Relaxed structures: In

In pure In, every In atom was replaced by Al, Sn or Sb. Each began in the structure of In, and the atoms and the lattice relaxed within its symmetry.

In (P63/mmc), relaxed in optB88-vdW (VASP):
{"group": "P6_3/mmc", "cell": {"a": 3.432, "c": 5.433}, "sites": [["In", "2c", "1/3", "2/3", 0.25]]}

In (P63/mmc), relaxed in rev-vdW-DF2 (CP2K):
{"group": "P6_3/mmc", "cell": {"a": 3.424, "c": 5.425}, "sites": [["In", "2c", "1/3", "2/3", 0.25]]}

Al (P63/mmc), relaxed in optB88-vdW (VASP):
{"group": "P6_3/mmc", "cell": {"a": 2.828, "c": 4.875}, "sites": [["Al", "2c", "1/3", "2/3", 0.25]]}

Al (P63/mmc), relaxed in SCAN (GPAW):
{"group": "P6_3/mmc", "cell": {"a": 2.803, "c": 4.827}, "sites": [["Al", "2c", "1/3", "2/3", 0.25]]}

Al (P63/mmc), relaxed in rev-vdW-DF2 (CP2K):
{"group": "P6_3/mmc", "cell": {"a": 2.837, "c": 4.805}, "sites": [["Al", "2c", "1/3", "2/3", 0.25]]}

Sn (P63/mmc), relaxed in optB88-vdW (VASP):
{"group": "P6_3/mmc", "cell": {"a": 3.46, "c": 5.401}, "sites": [["Sn", "2c", "1/3", "2/3", 0.25]]}

Sn (P63/mmc), relaxed in SCAN (GPAW):
{"group": "P6_3/mmc", "cell": {"a": 3.417, "c": 5.31}, "sites": [["Sn", "2c", "1/3", "2/3", 0.25]]}

Sn (P63/mmc), relaxed in rev-vdW-DF2 (CP2K):
{"group": "P6_3/mmc", "cell": {"a": 3.51, "c": 5.489}, "sites": [["Sn", "2c", "1/3", "2/3", 0.25]]}

Sb (P63/mmc), unstable to distortion according to a learned potential, relaxed in PBEsol (GPAW):
{"group": "P6_3/mmc", "cell": {"a": 3.386, "c": 5.231}, "sites": [["Sb", "2c", "1/3", "2/3", 0.25]]}

Sb (P63/mmc), unstable to distortion according to a learned potential, relaxed in optB88-vdW (VASP):
{"group": "P6_3/mmc", "cell": {"a": 3.47, "c": 5.348}, "sites": [["Sb", "2c", "1/3", "2/3", 0.25]]}

Sb (P63/mmc), unstable to distortion according to a learned potential, relaxed in SCAN (GPAW):
{"group": "P6_3/mmc", "cell": {"a": 3.411, "c": 5.234}, "sites": [["Sb", "2c", "1/3", "2/3", 0.25]]}

Sb (P63/mmc), unstable to distortion according to a learned potential, relaxed in rev-vdW-DF2 (CP2K):
{"group": "P6_3/mmc", "cell": {"a": 3.492, "c": 5.428}, "sites": [["Sb", "2c", "1/3", "2/3", 0.25]]}
